Relaxed structures: Sr4SnS5

In Sr4SnS5, a fraction x of the Sr atoms was replaced by Ba. Every composition used one cell of 10 atoms with 4 of these sites, and the atoms and the lattice relaxed.

Sr4SnS5 (I4/m), relaxed in r2SCAN (VASP):
{"group": "I4/m", "cell": {"a": 9.511, "c": 6.001}, "sites": [["S", "2b", 0, 0, 0.5], ["S", "8h", 0.0989, 0.7018, 0], ["Sn", "2a", 0, 0, 0], ["Sr", "8h", 0.1009, 0.7013, 0.5]]}

Sr4SnS5 (I4/m), relaxed in LDA (VASP):
{"group": "I4/m", "cell": {"a": 9.308, "c": 5.873}, "sites": [["S", "2b", 0, 0, 0.5], ["S", "8h", 0.0992, 0.7016, 0], ["Sn", "2a", 0, 0, 0], ["Sr", "8h", 0.1008, 0.7012, 0.5]]}

Sr4SnS5 (I4/m), relaxed in vdW-DF2 (SIESTA):
{"group": "I4/m", "cell": {"a": 9.76, "c": 6.159}, "sites": [["S", "2b", 0, 0, 0.5], ["S", "8h", 0.1006, 0.698, 0], ["Sn", "2a", 0, 0, 0], ["Sr", "8h", 0.102, 0.701, 0.5]]}

BaSr3SnS5 (Cm), unstable to distortion according to a learned potential, relaxed in PBEsol (GPAW):
{"group": "Cm", "cell": {"a": 13.452, "b": 6.027, "c": 9.509, "beta": 134.86}, "sites": [["Ba", "2a", 0.2007, 0, 0.8015], ["S", "2a", 0.0079, 0.5, 0.006], ["S", "2a", 0.0944, 0, 0.3811], ["S", "2a", 0.2003, 0.5, 0.7995], ["S", "2a", 0.3008, 0, 0.2103], ["S", "2a", 0.3917, 0.5, 0.5931], ["Sn", "2a", 0.0057, 0, 0.0086], ["Sr", "2a", 0.1, 0.5, 0.3978], ["Sr", "2a", 0.2994, 0.5, 0.1996], ["Sr", "2a", 0.3991, 0, 0.6025]]}

BaSr3SnS5 (Cm), unstable to distortion according to a learned potential, relaxed in LDA (VASP):
{"group": "Cm", "cell": {"a": 13.311, "b": 5.963, "c": 9.41, "beta": 134.86}, "sites": [["Ba", "2a", 0.2007, 0, 0.8013], ["S", "2a", 0.0077, 0.5, 0.0058], ["S", "2a", 0.0951, 0, 0.3828], ["S", "2a", 0.1999, 0.5, 0.7995], ["S", "2a", 0.3013, 0, 0.2102], ["S", "2a", 0.3918, 0.5, 0.593], ["Sn", "2a", 0.0051, 0, 0.0072], ["Sr", "2a", 0.0997, 0.5, 0.3978], ["Sr", "2a", 0.2998, 0.5, 0.1999], ["Sr", "2a", 0.399, 0, 0.6023]]}

Ba2Sr2SnS5 (Cm), unstable to distortion according to a learned potential, relaxed in PBEsol (GPAW):
{"group": "Cm", "cell": {"a": 13.597, "b": 6.108, "c": 9.642, "beta": 134.75}, "sites": [["Ba", "2a", 0.1002, 0.5, 0.3967], ["Ba", "2a", 0.2999, 0.5, 0.1984], ["S", "2a", 0.1108, 0, 0.4152], ["S", "2a", 0.1957, 0.5, 0.7958], ["S", "2a", 0.285, 0, 0.1911], ["S", "2a", 0.4137, 0.5, 0.6257], ["S", "2a", 0.4914, 0, 0.9846], ["Sn", "2a", 0.4998, 0.5, 0.9869], ["Sr", "2a", 0.2028, 0, 0.8021], ["Sr", "2a", 0.4008, 0, 0.6036]]}

Ba2Sr2SnS5 (Cm), unstable to distortion according to a learned potential, relaxed in LDA (VASP):
{"group": "Cm", "cell": {"a": 13.445, "b": 6.04, "c": 9.531, "beta": 134.71}, "sites": [["Ba", "2a", 0.1, 0.5, 0.3963], ["Ba", "2a", 0.2999, 0.5, 0.1992], ["S", "2a", 0.1106, 0, 0.4147], ["S", "2a", 0.1962, 0.5, 0.7963], ["S", "2a", 0.2864, 0, 0.1918], ["S", "2a", 0.4129, 0.5, 0.6238], ["S", "2a", 0.4914, 0, 0.9846], ["Sn", "2a", 0.499, 0.5, 0.9881], ["Sr", "2a", 0.2026, 0, 0.8024], ["Sr", "2a", 0.4009, 0, 0.603]]}

Ba2Sr2SnS5 (Cm), unstable to distortion according to a learned potential, relaxed in vdW-DF2 (SIESTA):
{"group": "Cm", "cell": {"a": 14.124, "b": 6.344, "c": 10.009, "beta": 134.81}, "sites": [["Ba", "2a", 0.1017, 0.5, 0.399], ["Ba", "2a", 0.2992, 0.5, 0.1972], ["S", "2a", 0.111, 0, 0.4163], ["S", "2a", 0.1933, 0.5, 0.7948], ["S", "2a", 0.2912, 0, 0.1956], ["S", "2a", 0.4122, 0.5, 0.6185], ["S", "2a", 0.49, 0, 0.9845], ["Sn", "2a", 0.4994, 0.5, 0.9891], ["Sr", "2a", 0.2019, 0, 0.8021], ["Sr", "2a", 0.4001, 0, 0.6029]]}

Ba3SrSnS5 (Cm), unstable to distortion according to a learned potential, relaxed in PBEsol (GPAW):
{"group": "Cm", "cell": {"a": 13.755, "b": 6.18, "c": 9.767, "beta": 134.68}, "sites": [["Ba", "2a", 0.1021, 0.5, 0.8052], ["Ba", "2a", 0.2028, 0, 0.6046], ["Ba", "2a", 0.3006, 0.5, 0.4016], ["S", "2a", 0.001, 0.5, 0.0089], ["S", "2a", 0.105, 0, 0.8162], ["S", "2a", 0.1858, 0.5, 0.5826], ["S", "2a", 0.2848, 0, 0.3704], ["S", "2a", 0.4058, 0.5, 0.1936], ["Sn", "2a", 0.0121, 0, 0.0222], ["Sr", "2a", 0.3999, 0, 0.1947]]}

Ba3SrSnS5 (Cm), unstable to distortion according to a learned potential, relaxed in LDA (VASP):
{"group": "Cm", "cell": {"a": 13.607, "b": 6.11, "c": 9.657, "beta": 134.75}, "sites": [["Ba", "2a", 0.1011, 0.5, 0.8042], ["Ba", "2a", 0.2029, 0, 0.6042], ["Ba", "2a", 0.301, 0.5, 0.4014], ["S", "2a", 0.0008, 0.5, 0.0088], ["S", "2a", 0.1053, 0, 0.816], ["S", "2a", 0.1878, 0.5, 0.585], ["S", "2a", 0.2863, 0, 0.3724], ["S", "2a", 0.4051, 0.5, 0.1939], ["Sn", "2a", 0.0099, 0, 0.0187], ["Sr", "2a", 0.4, 0, 0.1955]]}

Ba4SnS5 (I4/m), unstable to distortion according to a learned potential, relaxed in PBEsol (GPAW):
{"group": "I4/m", "cell": {"a": 9.868, "c": 6.253}, "sites": [["Ba", "8h", 0.0993, 0.7026, 0.5], ["S", "2b", 0, 0, 0.5], ["S", "8h", 0.0956, 0.7107, 0], ["Sn", "2a", 0, 0, 0]]}

Ba4SnS5 (I4/m), unstable to distortion according to a learned potential, relaxed in LDA (VASP):
{"group": "I4/m", "cell": {"a": 9.755, "c": 6.18}, "sites": [["Ba", "8h", 0.0992, 0.7024, 0.5], ["S", "2b", 0, 0, 0.5], ["S", "8h", 0.096, 0.7099, 0], ["Sn", "2a", 0, 0, 0]]}

Ba4SnS5 (I4/m), unstable to distortion according to a learned potential, relaxed in vdW-DF2 (SIESTA):
{"group": "I4/m", "cell": {"a": 10.249, "c": 6.492}, "sites": [["Ba", "8h", 0.1006, 0.7024, 0.5], ["S", "2b", 0, 0, 0.5], ["S", "8h", 0.097, 0.7054, 0], ["Sn", "2a", 0, 0, 0]]}
